Relaxed structures from a DFT study of interstitial Ni in GeAsSe (Pnna)

They can include metastable forms and reference structures, such as a clean host or a free molecule. Learned potentials proposed many of the starting structures, and made any amorphous part.

A periodic cell (As32Ge32NiSe32, charge +1, atomic moments summing to 0.9 μB), relaxed in r2SCAN+rVV10:
97
Lattice="10.1717 10.1885 0 10.1717 -10.1885 0 10.1717 0 -11.9088" pbc="T T T"
Se 17.375 1.508 -10.726
Se 15.579 -1.671 -10.635
Se 20.689 -1.593 -10.564
Se 25.77 -1.619 -10.571
Se 12.342 1.562 -10.602
Se 22.491 1.555 -10.558
Se 27.61 1.558 -10.597
Se 20.713 8.55 -10.6
As 14.855 -6.011 -10.354
As 19.954 -6 -10.35
As 18.203 -4.259 -10.359
As 19.949 4.216 -10.423
As 18.188 5.947 -10.362
As 23.27 5.913 -10.355
As 23.268 -4.232 -10.338
As 14.84 4.208 -10.35
Ge 16.485 -0.051 -9.186
Ge 21.656 -0.054 -9.055
Ge 11.431 -0.028 -9.116
Ge 26.704 -0.025 -9.1
Ge 18.818 2.479 -9.119
Ge 18.842 -7.665 -8.931
Ge 14.181 -2.59 -8.935
Ge 19.278 -2.592 -8.92
Ge 24.377 -2.576 -8.895
Ge 13.743 2.521 -8.936
Ge 23.929 2.522 -8.915
Ge 19.288 7.618 -8.93
Ge 16.521 -5.118 -8.756
Ge 16.507 5.102 -8.757
Ge 21.588 5.051 -8.757
Ge 21.602 -5.114 -8.734
As 19.831 0.861 -7.567
As 8.03 -0.896 -7.493
As 13.104 -0.895 -7.516
As 18.125 -0.915 -7.545
As 14.861 0.836 -7.546
As 9.771 0.854 -7.509
As 25.052 0.872 -7.489
As 23.319 -0.893 -7.434
Se 17.435 3.36 -7.359
Se 17.428 -6.708 -7.27
Se 10.514 -3.543 -7.264
Se 15.613 -3.52 -7.272
Se 12.359 3.487 -7.256
Se 22.512 3.481 -7.26
Se 20.695 -3.513 -7.244
Se 15.627 6.662 -7.223
Ni 18.689 2.056 -5.749
Se 14.878 -6.669 -4.665
Se 13.088 -3.465 -4.654
Se 9.787 3.498 -4.66
Se 20.078 3.584 -4.655
Se 13.066 6.672 -4.664
Se 7.964 -3.517 -4.643
Se 18.178 -3.481 -4.638
Se 14.914 3.49 -4.632
As 5.476 -0.868 -4.408
As 10.554 -0.868 -4.417
As 20.697 -0.869 -4.387
As 15.691 -0.831 -4.433
As 7.219 0.881 -4.407
As 12.301 0.877 -4.429
As 22.46 0.862 -4.409
As 17.443 0.911 -4.158
Ge 13.993 -5.067 -3.175
Ge 8.891 5.09 -3.161
Ge 13.972 5.095 -3.163
Ge 8.863 -5.066 -3.119
Ge 6.568 -2.531 -2.976
Ge 11.669 -2.519 -2.988
Ge 16.764 -2.526 -2.981
Ge 6.113 2.564 -2.994
Ge 11.213 2.558 -2.997
Ge 11.655 7.629 -3
Ge 11.267 -7.654 -2.934
Ge 16.253 2.609 -2.876
Ge 3.804 0.001 -2.813
Ge 8.896 0.015 -2.804
Ge 13.981 0.022 -2.821
Ge 19.141 -0.036 -2.665
As 12.331 -5.93 -1.551
As 10.567 -4.185 -1.559
As 15.645 -4.191 -1.561
As 7.207 4.237 -1.559
As 12.305 4.225 -1.556
As 10.558 5.969 -1.562
As 7.202 -5.911 -1.491
As 15.612 6.011 -1.549
Se 9.812 -8.527 -1.268
Se 2.879 -1.586 -1.333
Se 7.982 -1.576 -1.318
Se 13.088 -1.571 -1.327
Se 4.677 1.623 -1.337
Se 9.805 1.612 -1.321
Se 14.828 1.601 -1.271
Se 18.138 -1.612 -1.248

A periodic cell (As32Ge32NiSe32, charge +2, atomic moments summing to 1.7 μB), relaxed in r2SCAN+rVV10:
97
Lattice="10.1717 10.1885 0 10.1717 -10.1885 0 10.1717 0 -11.9088" pbc="T T T"
Se 15.601 -1.621 -10.566
Se 20.707 -1.62 -10.57
Se 25.813 -1.622 -10.58
Se 12.345 1.548 -10.577
Se 17.362 1.601 -10.554
Se 22.528 1.558 -10.578
Se 27.64 1.562 -10.585
Se 20.79 8.49 -10.503
As 14.826 4.172 -10.356
As 19.955 4.195 -10.447
As 18.192 5.955 -10.441
As 14.865 -5.979 -10.312
As 19.947 -5.975 -10.323
As 13.129 -4.219 -10.341
As 18.198 -4.233 -10.323
As 23.283 -4.238 -10.32
Ge 11.455 -0.014 -9.057
Ge 16.512 -0.038 -9.072
Ge 21.632 -0.036 -9.089
Ge 26.71 -0.011 -9.1
Ge 18.928 2.49 -9.025
Ge 19.211 7.633 -8.963
Ge 18.849 -7.65 -8.906
Ge 14.214 -2.561 -8.874
Ge 19.297 -2.563 -8.892
Ge 24.395 -2.555 -8.911
Ge 13.73 2.519 -8.901
Ge 23.937 2.52 -8.917
Ge 21.619 5.007 -8.821
Ge 16.511 5.123 -8.837
Ge 16.534 -5.102 -8.712
Ge 21.605 -5.098 -8.715
As 8.033 -0.877 -7.477
As 18.204 -0.872 -7.476
As 23.307 -0.886 -7.475
As 9.778 0.869 -7.476
As 14.857 0.868 -7.47
As 19.955 0.869 -7.503
As 25.049 0.868 -7.492
As 13.124 -0.875 -7.446
Se 10.402 -3.677 -7.255
Se 22.494 3.477 -7.266
Se 17.555 3.577 -7.315
Se 15.659 6.655 -7.258
Se 17.433 -6.707 -7.24
Se 15.634 -3.505 -7.219
Se 20.711 -3.501 -7.222
Se 12.335 3.487 -7.238
Ni 18.906 5.186 -6.175
Se 14.868 -6.662 -4.651
Se 12.997 -3.506 -4.623
Se 18.138 -3.477 -4.619
Se 9.755 3.493 -4.639
Se 14.901 3.532 -4.621
Se 13.05 6.7 -4.636
As 22.438 0.874 -4.474
Se 19.726 3.536 -4.54
Se 8.023 -3.466 -4.438
As 5.436 -0.863 -4.391
As 10.519 -0.885 -4.355
As 15.608 -0.87 -4.365
As 20.679 -0.866 -4.42
As 7.193 0.875 -4.393
As 12.26 0.864 -4.378
As 17.325 0.895 -4.38
Ge 13.992 -5.058 -3.158
Ge 8.866 5.099 -3.153
Ge 13.923 5.096 -3.151
Ge 11.285 -7.617 -2.996
Ge 6.1 2.569 -2.982
Ge 11.164 2.553 -2.965
Ge 11.619 7.659 -2.989
Ge 8.845 -5.078 -2.879
Ge 11.635 -2.539 -2.925
Ge 16.749 -2.512 -2.941
Ge 16.25 2.56 -2.917
Ge 6.429 -2.461 -2.827
Ge 3.749 0.044 -2.813
Ge 8.854 0.021 -2.769
Ge 13.939 0.015 -2.769
Ge 19.03 0.031 -2.817
As 10.527 5.993 -1.558
As 12.344 -5.959 -1.54
As 15.638 -4.188 -1.536
As 7.195 4.236 -1.547
As 12.26 4.234 -1.544
As 15.53 5.991 -1.487
Se 9.769 -8.484 -1.392
As 10.611 -4.203 -1.421
As 17.267 4.233 -1.4
Se 7.942 -1.563 -1.255
Se 13.057 -1.585 -1.278
Se 2.821 -1.525 -1.32
Se 18.156 -1.528 -1.284
Se 4.668 1.626 -1.322
Se 9.756 1.614 -1.284
Se 14.812 1.622 -1.274

A periodic cell (As32Ge32NiSe32, charge +2, atomic moments summing to 1.7 μB), relaxed in r2SCAN+rVV10:
97
Lattice="10.1717 10.1885 0 10.1717 -10.1885 0 10.1717 0 -11.9088" pbc="T T T"
Ni 20.043 -8.999 -10.948
Se 20.517 8.862 -10.657
Se 15.676 -1.654 -10.606
Se 20.74 -1.641 -10.608
Se 25.846 -1.603 -10.603
Se 12.374 1.391 -10.619
Se 17.459 1.572 -10.609
Se 22.513 1.578 -10.607
Se 17.622 -8.625 -10.515
As 14.88 -6.001 -10.358
As 18.223 -4.281 -10.359
As 13.155 -4.249 -10.394
As 23.31 -4.218 -10.377
As 14.866 4.198 -10.374
As 19.953 4.202 -10.375
As 18.199 5.943 -10.397
As 19.965 -6.05 -10.24
Ge 16.575 -0.035 -9.133
Ge 21.624 -0.026 -9.122
Ge 26.724 -0.047 -9.065
Ge 11.496 -0.089 -8.964
Ge 19.196 7.666 -8.952
Ge 14.264 -2.6 -8.943
Ge 19.313 -2.567 -8.943
Ge 24.414 -2.549 -8.932
Ge 18.871 2.522 -8.938
Ge 23.902 2.547 -8.937
Ge 13.75 2.56 -8.932
Ge 16.543 5.07 -8.756
Ge 21.632 5.095 -8.803
Ge 18.882 -7.602 -8.693
Ge 16.53 -5.107 -8.74
Ge 21.676 -5.069 -8.734
As 14.895 0.878 -7.558
As 18.227 -0.886 -7.502
As 23.308 -0.87 -7.514
As 19.974 0.857 -7.507
As 25.038 0.894 -7.515
Se 10.623 -3.365 -7.409
As 8.006 -0.901 -7.418
As 13.216 -0.94 -7.45
As 9.797 0.82 -7.369
Se 12.331 3.463 -7.271
Se 17.475 3.498 -7.27
Se 22.519 3.544 -7.267
Se 15.637 6.666 -7.266
Se 17.351 -6.683 -7.167
Se 15.645 -3.52 -7.241
Se 20.701 -3.527 -7.25
Se 7.992 -3.512 -4.654
Se 14.849 3.502 -4.652
Se 14.829 -6.708 -4.618
Se 13.004 -3.532 -4.62
Se 18.153 -3.487 -4.622
Se 9.795 3.504 -4.632
Se 19.959 3.456 -4.581
Se 13.047 6.697 -4.643
As 5.462 -0.871 -4.404
As 10.548 -0.867 -4.367
As 15.601 -0.87 -4.388
As 20.721 -0.873 -4.391
As 7.206 0.88 -4.394
As 12.295 0.876 -4.376
As 17.349 0.872 -4.421
As 22.478 0.863 -4.376
Ge 13.954 5.101 -3.161
Ge 8.877 -5.082 -3.138
Ge 13.954 -5.093 -3.134
Ge 8.883 5.097 -3.145
Ge 11.283 -7.61 -2.959
Ge 6.573 -2.543 -2.998
Ge 16.713 -2.545 -2.983
Ge 6.108 2.551 -2.967
Ge 11.197 2.553 -2.954
Ge 16.265 2.562 -2.987
Ge 11.645 7.642 -2.967
Ge 11.636 -2.54 -2.941
Ge 3.814 -0.008 -2.778
Ge 8.872 0.018 -2.78
Ge 13.958 0.015 -2.766
Ge 19.01 -0.03 -2.834
As 17.347 4.249 -1.561
As 15.618 6.001 -1.572
As 12.29 -5.93 -1.489
As 10.521 -4.203 -1.514
As 15.631 -4.211 -1.548
As 7.204 4.229 -1.546
As 12.293 4.237 -1.541
As 10.544 5.98 -1.541
Se 19.771 1.733 -1.376
Se 2.867 -1.576 -1.296
Se 7.968 -1.594 -1.316
Se 13.06 -1.586 -1.286
Se 18.096 -1.553 -1.295
Se 4.718 1.585 -1.288
Se 9.775 1.612 -1.292
Se 14.89 1.608 -1.291

A periodic cell (As16Ge16NiSe16, charge +2, atomic moments summing to 1.7 μB), relaxed in r2SCAN+rVV10:
49
Lattice="10.1717 0 0 0 10.1885 0 0 0 11.9088" pbc="T T T"
Se 2.248 1.493 1.245
Se 0.434 8.488 1.205
Se 7.096 1.656 1.347
Se 5.46 8.506 1.273
As 9.863 4.141 1.465
As 8.096 5.846 1.456
As 2.979 5.893 1.545
As 4.7 4.16 1.56
Ge 1.327 10.078 2.704
Ge 6.343 10.074 2.788
Ge 3.599 2.466 2.947
Ge 8.805 2.488 2.913
Ge 9.156 7.565 2.856
Ge 4.08 7.542 2.98
Ge 1.291 5.031 3.131
Ge 6.419 5.03 3.096
As 9.83 0.778 4.313
As 8.068 9.223 4.315
As 4.701 0.803 4.383
As 2.95 9.231 4.357
Se 7.335 3.393 4.539
Se 2.179 3.42 4.603
Se 0.329 6.62 4.582
Se 5.535 6.605 4.618
Se 4.668 3.448 7.203
Se 2.886 6.598 7.185
Se 9.748 3.521 7.278
Se 8.054 6.824 7.343
As 7.305 0.882 7.428
As 0.521 9.276 7.409
As 5.494 9.348 7.379
As 2.162 0.955 7.545
Ge 3.776 5.048 8.713
Ge 6.207 2.635 8.793
Ge 8.924 5.161 8.773
Ge 1.581 7.62 8.883
Ge 6.479 7.697 8.89
Ge 0.97 2.597 8.952
Ge 8.999 10.082 8.983
Ge 3.875 10.186 9.043
As 7.206 4.288 10.322
As 5.426 5.984 10.313
As 2.092 4.251 10.384
As 0.411 6.034 10.36
Se 3.037 8.556 10.526
Se 9.792 1.434 10.64
Se 4.9 1.569 10.572
Se 7.825 8.808 10.641
Ni 7.282 1.037 10.918

A periodic cell (As32Ge32NiSe32, charge +2, atomic moments summing to 1.7 μB), relaxed in r2SCAN+rVV10:
97
Lattice="10.1717 10.1885 0 10.1717 -10.1885 0 10.1717 0 -11.9088" pbc="T T T"
Se 15.633 -1.619 -10.578
Se 20.718 -1.607 -10.611
Se 25.757 -1.591 -10.594
Se 12.38 1.567 -10.606
Se 17.438 1.593 -10.599
Se 22.548 1.582 -10.602
Se 20.705 8.586 -10.603
Se 27.422 1.702 -10.512
As 19.961 -5.953 -10.395
As 18.191 -4.225 -10.376
As 23.291 -4.231 -10.357
As 19.957 4.22 -10.353
As 18.206 5.961 -10.365
As 14.834 -5.957 -10.335
As 13.109 -4.204 -10.328
As 14.867 4.214 -10.341
Ge 26.656 -0.053 -9.057
Ge 11.477 -0.027 -9.121
Ge 16.533 0.001 -9.115
Ge 21.612 -0.003 -9.127
Ge 19.289 -2.544 -8.951
Ge 18.931 -7.623 -8.939
Ge 14.226 -2.552 -8.896
Ge 24.357 -2.562 -8.907
Ge 13.763 2.542 -8.929
Ge 18.85 2.549 -8.94
Ge 23.914 2.553 -8.912
Ge 19.298 7.63 -8.932
Ge 16.525 -5.085 -8.759
Ge 21.614 -5.094 -8.758
Ge 16.539 5.101 -8.751
Ge 21.606 5.104 -8.736
As 8.04 -0.875 -7.504
As 13.127 -0.871 -7.483
As 18.21 -0.864 -7.516
As 23.262 -0.869 -7.5
As 9.798 0.86 -7.535
As 14.87 0.879 -7.512
As 19.955 0.882 -7.521
As 25.008 0.876 -7.476
Se 17.438 -6.736 -7.325
Se 20.676 -3.517 -7.273
Se 12.329 3.49 -7.277
Se 17.458 3.518 -7.265
Se 15.634 6.703 -7.263
Se 10.532 -3.484 -7.249
Se 15.647 -3.51 -7.236
Se 22.503 3.508 -7.249
Se 14.801 3.504 -4.69
Se 13.081 6.684 -4.653
Se 14.89 -6.669 -4.637
Se 7.961 -3.475 -4.641
Se 13.057 -3.497 -4.631
Se 19.902 3.497 -4.616
Se 9.785 3.57 -4.64
Se 18.219 -3.343 -4.495
As 15.613 -0.853 -4.455
As 20.821 -0.904 -4.454
As 17.405 0.868 -4.487
As 5.473 -0.838 -4.393
As 10.565 -0.825 -4.369
As 7.225 0.901 -4.397
As 12.298 0.937 -4.375
As 22.484 0.926 -4.349
Ge 8.917 -5.017 -3.15
Ge 13.962 -5.092 -3.149
Ge 16.35 2.651 -3.136
Ge 8.894 5.127 -3.103
Ge 13.97 5.112 -3.148
Ge 11.169 -7.577 -2.964
Ge 6.571 -2.504 -2.958
Ge 11.684 -2.497 -2.964
Ge 16.635 -2.489 -2.951
Ge 6.133 2.576 -2.964
Ge 11.169 2.601 -2.956
Ge 11.711 7.64 -2.963
Ge 19.125 -0.047 -2.92
Ge 3.831 0.04 -2.769
Ge 8.883 0.039 -2.772
Ge 13.99 0.016 -2.819
As 17.391 4.252 -1.593
As 12.274 -5.927 -1.517
As 15.616 -4.2 -1.52
As 10.557 -4.146 -1.526
As 7.209 4.258 -1.518
As 12.302 4.252 -1.527
As 10.579 6.004 -1.521
As 15.635 5.997 -1.539
Se 9.804 -8.74 -1.262
Se 2.933 -1.577 -1.3
Se 7.983 -1.563 -1.29
Se 13.111 -1.546 -1.297
Se 4.71 1.65 -1.287
Se 15.068 1.595 -1.338
Se 9.762 1.656 -1.288
Se 17.975 -1.316 -1.244
Ni 17.462 1.117 -0.941

A periodic cell (As16Ge16NiSe16), relaxed in r2SCAN+rVV10:
49
Lattice="10.1717 0 0 0 10.1885 0 0 0 11.9088" pbc="T T T"
Se 2.256 1.505 1.209
Se 5.331 8.685 1.19
Se 7.228 1.641 1.316
Se 0.418 8.509 1.276
As 9.805 4.181 1.538
As 8.061 5.899 1.482
As 4.71 4.185 1.597
As 2.972 5.915 1.574
Ni 3.792 0.002 2.509
Ge 6.32 0.023 2.779
Ge 1.296 10.127 2.771
Ge 9.133 7.585 2.908
Ge 3.634 2.477 3.004
Ge 8.687 2.532 2.97
Ge 3.998 7.662 2.982
Ge 6.403 5.094 3.141
Ge 1.272 5.061 3.159
As 8.012 9.258 4.311
As 9.778 0.833 4.363
As 2.875 9.234 4.543
As 4.738 0.891 4.557
Se 2.133 3.407 4.604
Se 0.308 6.625 4.634
Se 5.556 6.786 4.563
Se 7.35 3.557 4.66
Se 4.727 3.515 7.246
Se 2.89 6.677 7.233
Se 9.817 3.495 7.267
Se 7.957 6.691 7.255
As 2.142 0.916 7.533
As 7.252 0.896 7.518
As 0.386 9.349 7.487
As 5.494 9.331 7.508
Ge 3.801 5.101 8.733
Ge 8.886 5.101 8.726
Ge 6.132 2.567 8.929
Ge 1.486 7.663 8.891
Ge 6.576 7.66 8.939
Ge 1.036 2.571 8.975
Ge 3.818 0.02 9.114
Ge 8.905 0.018 9.133
As 7.2 4.266 10.342
As 0.365 6.012 10.316
As 5.451 5.992 10.339
As 2.112 4.287 10.364
Se 4.701 1.641 10.594
Se 9.772 1.632 10.63
Se 2.905 8.589 10.567
Se 7.997 8.604 10.606

A periodic cell (As32Ge32NiSe32, charge +1, atomic moments summing to 0.9 μB), relaxed in r2SCAN+rVV10:
97
Lattice="10.1717 10.1885 0 10.1717 -10.1885 0 10.1717 0 -11.9088" pbc="T T T"
Se 15.624 -1.605 -10.625
Se 20.714 -1.603 -10.592
Se 25.821 -1.611 -10.599
Se 12.367 1.557 -10.608
Se 22.517 1.6 -10.585
Se 27.633 1.585 -10.591
Se 20.715 8.596 -10.608
Se 17.406 1.666 -10.531
As 13.146 -4.226 -10.366
As 18.224 -4.238 -10.361
As 23.314 -4.235 -10.354
As 19.991 4.222 -10.354
As 18.221 5.966 -10.357
As 14.885 -5.977 -10.349
As 19.971 -5.98 -10.345
As 14.897 4.21 -10.345
Ge 16.59 -0.051 -9.14
Ge 11.447 -0.014 -9.1
Ge 21.637 -0.013 -9.109
Ge 26.715 -0.005 -9.112
Ge 13.747 2.556 -8.956
Ge 18.865 -7.645 -8.922
Ge 14.227 -2.55 -8.929
Ge 19.316 -2.569 -8.922
Ge 24.398 -2.546 -8.933
Ge 18.925 2.541 -8.929
Ge 23.948 2.547 -8.927
Ge 19.311 7.649 -8.934
Ge 16.553 -5.096 -8.75
Ge 21.655 5.108 -8.75
Ge 21.636 -5.091 -8.748
Ge 16.547 5.127 -8.743
As 14.89 0.85 -7.611
As 8.04 -0.873 -7.502
As 13.112 -0.896 -7.471
As 18.225 -0.882 -7.493
As 23.307 -0.874 -7.501
As 9.789 0.872 -7.497
As 19.974 0.86 -7.495
As 25.049 0.876 -7.508
Se 17.457 -6.683 -7.259
Se 10.585 -3.464 -7.274
Se 15.655 -3.483 -7.271
Se 12.36 3.486 -7.267
Se 22.551 3.519 -7.258
Se 15.636 6.703 -7.25
Se 20.728 -3.508 -7.25
Se 17.72 3.724 -7.176
Ni 16.232 2.173 -6.217
Se 18.126 -3.52 -4.659
Se 13.037 6.67 -4.664
Se 14.861 -6.706 -4.636
Se 7.956 -3.538 -4.639
Se 13.041 -3.522 -4.627
Se 14.747 3.322 -4.588
Se 9.776 3.48 -4.645
Se 19.978 3.49 -4.649
As 20.742 -0.88 -4.466
As 5.462 -0.883 -4.397
As 10.526 -0.893 -4.382
As 15.534 -0.941 -4.404
As 7.208 0.865 -4.405
As 12.269 0.855 -4.376
As 17.217 0.856 -4.428
As 22.482 0.876 -4.419
Ge 8.869 -5.125 -3.153
Ge 8.86 5.08 -3.167
Ge 13.932 5.098 -3.163
Ge 13.95 -5.117 -3.145
Ge 11.212 -7.65 -2.981
Ge 6.556 -2.556 -2.979
Ge 11.619 -2.571 -2.967
Ge 16.705 -2.575 -3.002
Ge 6.112 2.537 -2.975
Ge 11.176 2.543 -2.959
Ge 11.628 7.638 -2.996
Ge 19.062 0.007 -2.904
Ge 16.231 2.508 -2.886
Ge 3.794 -0.003 -2.798
Ge 8.865 -0.005 -2.784
Ge 13.917 -0.031 -2.76
As 15.624 -4.231 -1.554
As 10.514 5.981 -1.568
As 15.608 5.964 -1.571
As 12.277 -5.977 -1.534
As 10.521 -4.239 -1.541
As 7.203 4.217 -1.549
As 12.262 4.242 -1.544
As 17.357 4.221 -1.534
Se 18.092 -1.508 -1.382
Se 19.898 1.594 -1.371
Se 2.857 -1.592 -1.326
Se 7.961 -1.608 -1.308
Se 13.02 -1.629 -1.284
Se 4.709 1.58 -1.301
Se 9.764 1.593 -1.292
Se 14.842 1.529 -1.237

A periodic cell (As16Ge16NiSe16, charge +1, atomic moments summing to 0.9 μB), relaxed in r2SCAN+rVV10:
49
Lattice="10.1717 0 0 0 10.1885 0 0 0 11.9088" pbc="T T T"
Se 7.341 1.549 1.25
Se 5.488 8.579 1.19
Se 0.409 8.593 1.319
Se 1.968 1.75 1.442
As 4.765 4.184 1.486
As 3.009 5.904 1.466
As 8.095 5.952 1.524
As 9.812 4.209 1.565
Ge 6.4 10.144 2.709
Ge 4.075 7.629 2.856
Ge 1.248 10.161 2.88
Ge 8.698 2.515 2.955
Ge 3.707 2.553 2.97
Ge 9.172 7.602 2.979
Ge 1.344 5.089 3.119
Ge 6.4 5.095 3.105
As 3.014 9.279 4.348
As 4.769 0.846 4.354
As 9.737 0.85 4.444
As 8.003 9.262 4.367
Se 2.284 3.513 4.61
Se 7.287 3.5 4.597
Se 0.438 6.662 4.631
Se 5.466 6.698 4.558
Se 7.992 6.602 7.212
Se 2.996 6.714 7.197
As 2.24 0.901 7.327
Se 9.76 3.391 7.304
Se 4.817 3.516 7.273
As 0.439 9.347 7.343
As 5.65 9.355 7.412
As 7.339 0.979 7.582
Ge 3.877 5.134 8.713
Ge 8.891 5.055 8.748
Ge 1.203 2.559 8.833
Ge 1.463 7.633 8.752
Ge 3.89 0.001 8.918
Ge 6.672 7.668 8.877
Ge 6.136 2.582 9.028
Ge 9.044 10.165 9.073
As 2.174 4.285 10.293
As 0.422 5.999 10.26
As 5.498 6.058 10.322
As 7.207 4.305 10.428
Se 2.903 8.638 10.453
Se 8.142 8.554 10.537
Se 0.021 1.424 10.625
Se 4.581 1.563 10.57
Ni 2.078 0.455 11.394

A periodic cell (As16Ge16NiSe16, charge +1, atomic moments summing to 0.9 μB), relaxed in r2SCAN+rVV10:
49
Lattice="10.1717 0 0 0 10.1885 0 0 0 11.9088" pbc="T T T"
Se 2.207 1.55 1.343
Se 0.39 8.568 1.289
Se 7.185 1.554 1.358
Se 5.428 8.503 1.397
As 9.819 4.13 1.547
As 8.098 5.886 1.473
As 4.668 4.172 1.574
As 2.931 5.903 1.583
Ge 1.269 10.15 2.808
Ge 9.131 7.6 2.924
Ge 6.324 10.135 2.864
Ge 3.594 2.503 3.027
Ge 8.676 2.489 2.967
Ge 3.967 7.582 3.035
Ge 6.4 5.072 3.062
Ge 1.253 5.036 3.178
As 9.764 0.843 4.411
As 8.041 9.253 4.4
As 4.667 0.838 4.477
As 2.905 9.275 4.455
Se 7.249 3.527 4.646
Se 0.317 6.642 4.633
Se 5.638 6.709 4.627
Se 2.177 3.475 4.679
Ni 6.233 5.176 6.401
Se 4.672 3.611 7.233
Se 7.894 6.676 7.247
Se 9.754 3.534 7.291
Se 2.834 6.726 7.271
As 2.074 0.936 7.526
As 7.192 0.925 7.506
As 0.341 9.356 7.504
As 5.44 9.355 7.484
Ge 8.855 5.113 8.791
Ge 3.717 5.164 8.799
Ge 6.112 2.599 8.944
Ge 1.451 7.716 8.948
Ge 0.977 2.59 8.988
Ge 6.492 7.701 8.957
Ge 3.767 0.051 9.089
Ge 8.854 0.056 9.12
As 2.047 4.297 10.407
As 7.152 4.288 10.39
As 5.404 6.023 10.372
As 0.324 6.051 10.359
Se 4.608 1.716 10.547
Se 9.721 1.646 10.64
Se 7.96 8.618 10.58
Se 2.89 8.658 10.601

A periodic cell (As32Ge32NiSe32, charge +1, atomic moments summing to 0.9 μB), relaxed in r2SCAN+rVV10:
97
Lattice="10.1717 10.1885 0 10.1717 -10.1885 0 10.1717 0 -11.9088" pbc="T T T"
Se 15.664 -1.59 -10.605
Se 20.744 -1.606 -10.597
Se 27.623 1.548 -10.6
Se 12.386 1.591 -10.608
Se 17.473 1.61 -10.58
Se 22.584 1.555 -10.592
Se 20.761 8.588 -10.621
Se 25.826 -1.673 -10.533
As 19.973 -5.986 -10.364
As 13.16 -4.226 -10.365
As 18.233 -4.234 -10.362
As 14.87 4.212 -10.389
As 20.032 4.181 -10.368
As 18.303 5.944 -10.435
As 14.9 -5.978 -10.348
As 23.3 -4.226 -10.35
Ge 11.483 -0.006 -9.126
Ge 16.566 -0.002 -9.109
Ge 21.657 -0.021 -9.103
Ge 26.731 -0.026 -9.09
Ge 19.345 7.631 -8.963
Ge 18.865 -7.657 -8.949
Ge 19.325 -2.558 -8.933
Ge 24.363 -2.572 -8.883
Ge 14.252 -2.548 -8.938
Ge 13.796 2.541 -8.94
Ge 18.918 2.536 -8.93
Ge 23.978 2.535 -8.928
Ge 16.603 5.092 -8.871
Ge 21.629 -5.112 -8.752
Ge 21.669 5.091 -8.757
Ge 16.565 -5.094 -8.75
As 8.092 -0.88 -7.514
As 13.146 -0.877 -7.513
As 18.236 -0.875 -7.506
As 23.315 -0.872 -7.459
As 9.818 0.88 -7.527
As 14.89 0.871 -7.515
As 19.991 0.864 -7.498
As 25.071 0.868 -7.494
Se 17.471 -6.695 -7.274
Se 10.563 -3.513 -7.278
Se 15.659 -3.496 -7.265
Se 20.737 -3.509 -7.265
Se 12.4 3.508 -7.267
Se 17.425 3.538 -7.284
Se 22.567 3.498 -7.269
Se 15.845 6.718 -7.292
Ni 16.436 5.166 -5.51
Se 14.884 -6.683 -4.652
Se 7.931 -3.552 -4.672
Se 14.903 3.572 -4.681
Se 13.078 -3.488 -4.647
Se 18.157 -3.492 -4.649
Se 9.795 3.505 -4.649
Se 19.974 3.505 -4.644
Se 13.074 6.708 -4.638
As 5.471 -0.854 -4.411
As 10.57 -0.862 -4.409
As 15.652 -0.866 -4.417
As 20.731 -0.86 -4.403
As 7.226 0.885 -4.416
As 12.3 0.885 -4.416
As 17.405 0.875 -4.428
As 22.48 0.886 -4.406
Ge 13.983 -5.086 -3.163
Ge 8.886 5.103 -3.163
Ge 8.912 -5.112 -3.131
Ge 13.954 5.138 -3.122
Ge 11.219 -7.631 -2.968
Ge 6.534 -2.519 -2.963
Ge 11.687 -2.517 -2.978
Ge 16.749 -2.534 -2.985
Ge 6.13 2.564 -2.985
Ge 11.203 2.56 -2.977
Ge 16.349 2.555 -2.983
Ge 11.654 7.666 -2.974
Ge 3.806 0.02 -2.798
Ge 8.902 0.027 -2.812
Ge 13.983 0.016 -2.823
Ge 19.067 0.018 -2.798
As 12.311 -5.944 -1.552
As 10.572 -4.186 -1.558
As 15.647 -4.202 -1.563
As 7.219 4.239 -1.552
As 10.548 5.992 -1.563
As 12.288 4.238 -1.537
As 17.396 4.237 -1.531
As 15.642 5.99 -1.534
Se 8.028 -1.616 -1.354
Se 14.849 1.675 -1.37
Se 9.784 -8.563 -1.31
Se 2.911 -1.582 -1.316
Se 18.138 -1.559 -1.313
Se 13.083 -1.548 -1.307
Se 4.726 1.606 -1.313
Se 9.804 1.601 -1.302

A periodic cell (As16Ge16NiSe16), relaxed in r2SCAN+rVV10:
49
Lattice="10.1717 0 0 0 10.1885 0 0 0 11.9088" pbc="T T T"
Se 0.508 8.548 1.244
Se 2.238 1.551 1.292
Se 7.192 1.591 1.343
Se 5.424 8.575 1.304
As 9.83 4.152 1.418
As 8.024 5.919 1.423
As 3.036 5.906 1.525
As 4.764 4.159 1.611
Ge 9.107 7.635 2.763
Ge 1.292 10.169 2.771
Ge 6.328 10.153 2.807
Ge 3.611 2.494 2.995
Ge 8.659 2.475 2.983
Ge 1.297 5.007 3.032
Ge 4.034 7.611 2.976
Ge 6.314 5.042 3.291
Ni 8.57 4.705 3.405
As 8.037 9.209 4.321
As 4.673 0.822 4.445
As 9.757 0.792 4.375
As 2.903 9.263 4.397
Se 0.111 6.442 4.52
Se 2.152 3.466 4.604
Se 5.376 6.683 4.703
Se 7.218 3.402 4.862
Se 2.828 6.656 7.221
Se 7.953 6.681 7.237
Se 4.653 3.477 7.261
Se 9.801 3.482 7.276
As 2.13 0.915 7.517
As 7.238 0.894 7.505
As 0.382 9.343 7.49
As 5.481 9.331 7.478
Ge 3.759 5.097 8.726
Ge 8.865 5.094 8.723
Ge 6.101 2.554 8.918
Ge 1.467 7.654 8.896
Ge 6.558 7.654 8.908
Ge 1.027 2.563 8.975
Ge 3.807 0.01 9.087
Ge 8.89 0.009 9.118
As 7.174 4.25 10.329
As 0.337 6.008 10.322
As 5.435 5.983 10.307
As 2.087 4.284 10.376
Se 2.919 8.577 10.549
Se 4.712 1.589 10.596
Se 9.775 1.601 10.626
Se 7.973 8.589 10.582
